Relaxed structures: Ti3NbB4

Biaxial strain was applied to Ti3NbB4 in the (010) plane. Positive strain is tensile. Indices refer to the conventional cell of the ordered crystal (Pm). The atoms and the rest of the lattice relaxed, so that the only stress is the imposed one.

Ti3NbB4 (Pm), -1.2% biaxial strain in the (010) plane, relaxed in PBE (VASP):
{"group": "Pm", "cell": {"a": 4.558, "b": 3.084, "c": 6.064, "beta": 90.08}, "sites": [["B", "1a", 0.1031, 0, 0.5279], ["B", "1a", 0.3976, 0, 0.0323], ["B", "1b", 0.5987, 0.5, 0.9734], ["B", "1b", 0.9041, 0.5, 0.4668], ["Nb", "1a", 0.6218, 0, 0.6766], ["Ti", "1a", 0.8761, 0, 0.1764], ["Ti", "1b", 0.1209, 0.5, 0.8243], ["Ti", "1b", 0.3777, 0.5, 0.3224]]}

Ti3NbB4 (Pm), -2.4% biaxial strain in the (010) plane, relaxed in PBE (VASP):
{"group": "Pm", "cell": {"a": 4.503, "b": 3.1, "c": 5.991, "beta": 90.08}, "sites": [["B", "1a", 0.1047, 0, 0.5281], ["B", "1a", 0.3958, 0, 0.033], ["B", "1b", 0.6003, 0.5, 0.9731], ["B", "1b", 0.9026, 0.5, 0.4661], ["Nb", "1a", 0.6215, 0, 0.6766], ["Ti", "1a", 0.8766, 0, 0.1761], ["Ti", "1b", 0.1204, 0.5, 0.8244], ["Ti", "1b", 0.3781, 0.5, 0.3226]]}

Ti3NbB4 (Pm), -3.6% biaxial strain in the (010) plane, relaxed in PBE (VASP):
{"group": "Pm", "cell": {"a": 4.447, "b": 3.117, "c": 5.917, "beta": 90.08}, "sites": [["B", "1a", 0.1063, 0, 0.5282], ["B", "1a", 0.3939, 0, 0.0338], ["B", "1b", 0.6018, 0.5, 0.9727], ["B", "1b", 0.9011, 0.5, 0.4655], ["Nb", "1a", 0.6214, 0, 0.6767], ["Ti", "1a", 0.8769, 0, 0.1759], ["Ti", "1b", 0.1201, 0.5, 0.8244], ["Ti", "1b", 0.3785, 0.5, 0.3229]]}

Ti3NbB4 (Pm), -3.6% biaxial strain in the (010) plane, other dimensions held, relaxed in PBE (VASP):
{"group": "Pm", "cell": {"a": 4.447, "b": 3.071, "c": 5.917, "beta": 90.08}, "sites": [["B", "1a", 0.1055, 0, 0.5281], ["B", "1a", 0.3945, 0, 0.0337], ["B", "1b", 0.601, 0.5, 0.9732], ["B", "1b", 0.9021, 0.5, 0.4654], ["Nb", "1a", 0.621, 0, 0.6764], ["Ti", "1a", 0.8773, 0, 0.1757], ["Ti", "1b", 0.1198, 0.5, 0.8248], ["Ti", "1b", 0.3788, 0.5, 0.3228]]}
